Trigonal Ti2Ni3Si4 from first principles

The starting structure is that of NiSi2 (Fm-3m), with 1/3 of the Si replaced by Ti in one ordered arrangement.

Method
Structure relaxed by r2SCAN in our DFT code. Also run on that structure: the hybrid HSE06 (our DFT code). Relaxed separately: PBEsol (our DFT code) and the machine-learned potential PET-OMat-S.

Computing times, on virtual CPUs of a shared AMD EPYC server
Method | k-points | One run
r2SCAN (our DFT code) | 9×9×3 | 47 s on 1 CPU
r2SCAN (VASP) | 9×9×3 | not given
PBEsol (our DFT code) | 9×9×3 | 24 s on 1 CPU
MVS (VASP) | 9×9×3 | not given
r2SCAN (our DFT code, second run) | 9×9×3 | 33 s on 1 CPU
HSE12s (our DFT code) | 9×9×3 | 1.7 min on 4 CPUs
HSE06 (our DFT code) | 9×9×3 | 1.7 min on 4 CPUs
PET-OMat-S | n/a | under 1 s on 1 CPU
One run is the wall time to compute the 9-atom cell from scratch, at fixed geometry with those k-points, plus any analysis of its bands, orbitals and charges, which differs between methods.

The properties listed below are for a state with no moment on Ni. HSE06 tends to make a metal's bands too wide and its moments too large, so a GGA is often nearer to measurement. The density of states is a broadened average over interpolated bands, and can be 20% or more from the value at the Fermi level itself.

Structure
{"space_group": "P-3m1 (No. 164)", "abc_angstrom": [3.808, 3.808, 10.064], "angles": [90, 90, 120], "sites": [["Si", "2c", 0, 0, 0.2641], ["Si", "2d", 0.6667, 0.3333, 0.417], ["Ti", "2d", 0.3333, 0.6667, 0.0984], ["Ni", "2d", 0.6667, 0.3333, 0.1909], ["Ni", "1b", 0, 0, 0.5]]}

Properties
Property | Method and value
Formation energy (eV/atom) | r2SCAN gives −0.409, PBEsol gives −0.461, PET-OMat-S gives −0.385
Volume per atom (Å³) | r2SCAN gives 14.04, PBEsol gives 13.91, PET-OMat-S gives 14.29
Bulk modulus (GPa) | PBEsol gives 154, PET-OMat-S gives 141
Density of states at E_F (states/eV per atom) | r2SCAN gives 0.40, HSE06 gives 0.32, PBEsol gives 0.44
Shear modulus (GPa) | PBEsol gives 71, PET-OMat-S gives 48
Debye temperature from elasticity (K) | PBEsol gives 515, PET-OMat-S gives 428
Highest phonon at Γ (cm⁻¹) | PBEsol gives 366, PET-OMat-S gives 348

It has no band gap in r2SCAN, and the states at the Fermi level are mainly Ti d and Ni d. It has none in HSE12s or HSE06 either.

Stability
At 0 K, PBEsol finds no imaginary vibration at the zone centre.